Relaxed structures: CdIr2Sn2

Biaxial strain was applied to CdIr2Sn2 in the (0001) plane. Positive strain is tensile. Indices refer to the conventional cell of the ordered crystal (P-3m1). The atoms and the rest of the lattice relaxed, so that the only stress is the imposed one.

CdIr2Sn2 (P-3m1), relaxed in OFR2 (VASP):
{"group": "P-3m1", "cell": {"a": 4.5, "c": 5.474}, "sites": [["Cd", "1a", 0, 0, 0], ["Ir", "2d", "1/3", "2/3", 0.1819], ["Sn", "2d", "1/3", "2/3", 0.6666]]}

CdIr2Sn2 (P-3m1), relaxed in SCAN (VASP):
{"group": "P-3m1", "cell": {"a": 4.481, "c": 5.451}, "sites": [["Cd", "1a", 0, 0, 0], ["Ir", "2d", "1/3", "2/3", 0.1838], ["Sn", "2d", "1/3", "2/3", 0.6669]]}

CdIr2Sn2 (P-3m1), +1% biaxial strain in the (0001) plane, relaxed in r2SCAN (our DFT code):
{"group": "P-3m1", "cell": {"a": 4.56, "c": 5.439}, "sites": [["Cd", "1a", 0, 0, 0], ["Ir", "2d", "1/3", "2/3", 0.1797], ["Sn", "2d", "1/3", "2/3", 0.6671]]}

CdIr2Sn2 (P-3m1), +1% biaxial strain in the (0001) plane, relaxed in PBEsol (our DFT code):
{"group": "P-3m1", "cell": {"a": 4.546, "c": 5.399}, "sites": [["Cd", "1a", 0, 0, 0], ["Ir", "2d", "1/3", "2/3", 0.1742], ["Sn", "2d", "1/3", "2/3", 0.6653]]}

CdIr2Sn2 (P-3m1), +1% biaxial strain in the (0001) plane, relaxed in OFR2 (VASP):
{"group": "P-3m1", "cell": {"a": 4.545, "c": 5.419}, "sites": [["Cd", "1a", 0, 0, 0], ["Ir", "2d", "1/3", "2/3", 0.1796], ["Sn", "2d", "1/3", "2/3", 0.6674]]}

CdIr2Sn2 (P-3m1), +1% biaxial strain in the (0001) plane, relaxed in SCAN (VASP):
{"group": "P-3m1", "cell": {"a": 4.527, "c": 5.394}, "sites": [["Cd", "1a", 0, 0, 0], ["Ir", "2d", "1/3", "2/3", 0.1817], ["Sn", "2d", "1/3", "2/3", 0.6679]]}

CdIr2Sn2 (P-3m1), +1% biaxial strain in the (0001) plane, relaxed in HSE06 (our DFT code):
{"group": "P-3m1", "cell": {"a": 4.566, "c": 5.394}, "sites": [["Cd", "1a", 0, 0, 0], ["Ir", "2d", "1/3", "2/3", 0.1778], ["Sn", "2d", "1/3", "2/3", 0.6665]]}

CdIr2Sn2 (P-3m1), +1% biaxial strain in the (0001) plane, relaxed in HISS (our DFT code):
{"group": "P-3m1", "cell": {"a": 4.548, "c": 5.366}, "sites": [["Cd", "1a", 0, 0, 0], ["Ir", "2d", "1/3", "2/3", 0.1772], ["Sn", "2d", "1/3", "2/3", 0.6661]]}

CdIr2Sn2 (P-3m1), +2% biaxial strain in the (0001) plane, relaxed in r2SCAN (our DFT code):
{"group": "P-3m1", "cell": {"a": 4.605, "c": 5.391}, "sites": [["Cd", "1a", 0, 0, 0], ["Ir", "2d", "1/3", "2/3", 0.1773], ["Sn", "2d", "1/3", "2/3", 0.6675]]}

CdIr2Sn2 (P-3m1), +2% biaxial strain in the (0001) plane, relaxed in PBEsol (our DFT code):
{"group": "P-3m1", "cell": {"a": 4.591, "c": 5.354}, "sites": [["Cd", "1a", 0, 0, 0], ["Ir", "2d", "1/3", "2/3", 0.1714], ["Sn", "2d", "1/3", "2/3", 0.6649]]}

CdIr2Sn2 (P-3m1), +2% biaxial strain in the (0001) plane, relaxed in OFR2 (VASP):
{"group": "P-3m1", "cell": {"a": 4.59, "c": 5.37}, "sites": [["Cd", "1a", 0, 0, 0], ["Ir", "2d", "1/3", "2/3", 0.1766], ["Sn", "2d", "1/3", "2/3", 0.6674]]}

CdIr2Sn2 (P-3m1), +2% biaxial strain in the (0001) plane, relaxed in SCAN (VASP):
{"group": "P-3m1", "cell": {"a": 4.572, "c": 5.348}, "sites": [["Cd", "1a", 0, 0, 0], ["Ir", "2d", "1/3", "2/3", 0.1799], ["Sn", "2d", "1/3", "2/3", 0.6685]]}

CdIr2Sn2 (P-3m1), +2% biaxial strain in the (0001) plane, relaxed in HSE06 (our DFT code):
{"group": "P-3m1", "cell": {"a": 4.611, "c": 5.357}, "sites": [["Cd", "1a", 0, 0, 0], ["Ir", "2d", "1/3", "2/3", 0.1763], ["Sn", "2d", "1/3", "2/3", 0.6669]]}

CdIr2Sn2 (P-3m1), +2% biaxial strain in the (0001) plane, relaxed in HISS (our DFT code):
{"group": "P-3m1", "cell": {"a": 4.593, "c": 5.331}, "sites": [["Cd", "1a", 0, 0, 0], ["Ir", "2d", "1/3", "2/3", 0.1761], ["Sn", "2d", "1/3", "2/3", 0.6666]]}

CdIr2Sn2 (P-3m1), +3% biaxial strain in the (0001) plane, relaxed in r2SCAN (our DFT code):
{"group": "P-3m1", "cell": {"a": 4.65, "c": 5.349}, "sites": [["Cd", "1a", 0, 0, 0], ["Ir", "2d", "1/3", "2/3", 0.1741], ["Sn", "2d", "1/3", "2/3", 0.6668]]}

CdIr2Sn2 (P-3m1), +3% biaxial strain in the (0001) plane, relaxed in PBEsol (our DFT code):
{"group": "P-3m1", "cell": {"a": 4.636, "c": 5.316}, "sites": [["Cd", "1a", 0, 0, 0], ["Ir", "2d", "1/3", "2/3", 0.1689], ["Sn", "2d", "1/3", "2/3", 0.6643]]}

CdIr2Sn2 (P-3m1), +3% biaxial strain in the (0001) plane, relaxed in OFR2 (VASP):
{"group": "P-3m1", "cell": {"a": 4.635, "c": 5.328}, "sites": [["Cd", "1a", 0, 0, 0], ["Ir", "2d", "1/3", "2/3", 0.1734], ["Sn", "2d", "1/3", "2/3", 0.6667]]}

CdIr2Sn2 (P-3m1), +3% biaxial strain in the (0001) plane, relaxed in SCAN (VASP):
{"group": "P-3m1", "cell": {"a": 4.616, "c": 5.305}, "sites": [["Cd", "1a", 0, 0, 0], ["Ir", "2d", "1/3", "2/3", 0.1775], ["Sn", "2d", "1/3", "2/3", 0.6685]]}

CdIr2Sn2 (P-3m1), +3% biaxial strain in the (0001) plane, relaxed in HSE06 (our DFT code):
{"group": "P-3m1", "cell": {"a": 4.656, "c": 5.322}, "sites": [["Cd", "1a", 0, 0, 0], ["Ir", "2d", "1/3", "2/3", 0.1744], ["Sn", "2d", "1/3", "2/3", 0.6668]]}

CdIr2Sn2 (P-3m1), +3% biaxial strain in the (0001) plane, relaxed in HISS (our DFT code):
{"group": "P-3m1", "cell": {"a": 4.638, "c": 5.298}, "sites": [["Cd", "1a", 0, 0, 0], ["Ir", "2d", "1/3", "2/3", 0.1746], ["Sn", "2d", "1/3", "2/3", 0.6667]]}

CdIr2Sn2 (P-3m1), +3% biaxial strain in the (0001) plane, other dimensions held, relaxed in r2SCAN (our DFT code):
{"group": "P-3m1", "cell": {"a": 4.65, "c": 5.491}, "sites": [["Cd", "1a", 0, 0, 0], ["Ir", "2d", "1/3", "2/3", 0.1807], ["Sn", "2d", "1/3", "2/3", 0.6691]]}

CdIr2Sn2 (P-3m1), +3% biaxial strain in the (0001) plane, other dimensions held, relaxed in PBEsol (our DFT code):
{"group": "P-3m1", "cell": {"a": 4.636, "c": 5.452}, "sites": [["Cd", "1a", 0, 0, 0], ["Ir", "2d", "1/3", "2/3", 0.174], ["Sn", "2d", "1/3", "2/3", 0.6668]]}

CdIr2Sn2 (P-3m1), +3% biaxial strain in the (0001) plane, other dimensions held, relaxed in OFR2 (VASP):
{"group": "P-3m1", "cell": {"a": 4.635, "c": 5.474}, "sites": [["Cd", "1a", 0, 0, 0], ["Ir", "2d", "1/3", "2/3", 0.1799], ["Sn", "2d", "1/3", "2/3", 0.6692]]}

CdIr2Sn2 (P-3m1), +3% biaxial strain in the (0001) plane, other dimensions held, relaxed in SCAN (VASP):
{"group": "P-3m1", "cell": {"a": 4.616, "c": 5.452}, "sites": [["Cd", "1a", 0, 0, 0], ["Ir", "2d", "1/3", "2/3", 0.1844], ["Sn", "2d", "1/3", "2/3", 0.6702]]}

CdIr2Sn2 (P-3m1), +3% biaxial strain in the (0001) plane, other dimensions held, relaxed in HSE06 (our DFT code):
{"group": "P-3m1", "cell": {"a": 4.656, "c": 5.437}, "sites": [["Cd", "1a", 0, 0, 0], ["Ir", "2d", "1/3", "2/3", 0.179], ["Sn", "2d", "1/3", "2/3", 0.6684]]}

CdIr2Sn2 (P-3m1), +3% biaxial strain in the (0001) plane, other dimensions held, relaxed in HISS (our DFT code):
{"group": "P-3m1", "cell": {"a": 4.638, "c": 5.407}, "sites": [["Cd", "1a", 0, 0, 0], ["Ir", "2d", "1/3", "2/3", 0.1787], ["Sn", "2d", "1/3", "2/3", 0.6679]]}
